Relaxed structures: MoReS4

Hydrostatic pressure was applied to MoReS4. The atoms and the lattice relaxed at each pressure.

MoReS4 (P-3m1), at 6 GPa, relaxed in PBE+D3(BJ) (GPAW):
{"group": "P-3m1", "cell": {"a": 3.079, "c": 22.853}, "sites": [["Mo", "2d", "1/3", "2/3", 0.1258], ["Re", "2d", "1/3", "2/3", 0.6244], ["S", "2d", "1/3", "2/3", 0.307], ["S", "2d", "1/3", "2/3", 0.4464], ["S", "2d", "1/3", "2/3", 0.805], ["S", "2d", "1/3", "2/3", 0.9433]]}
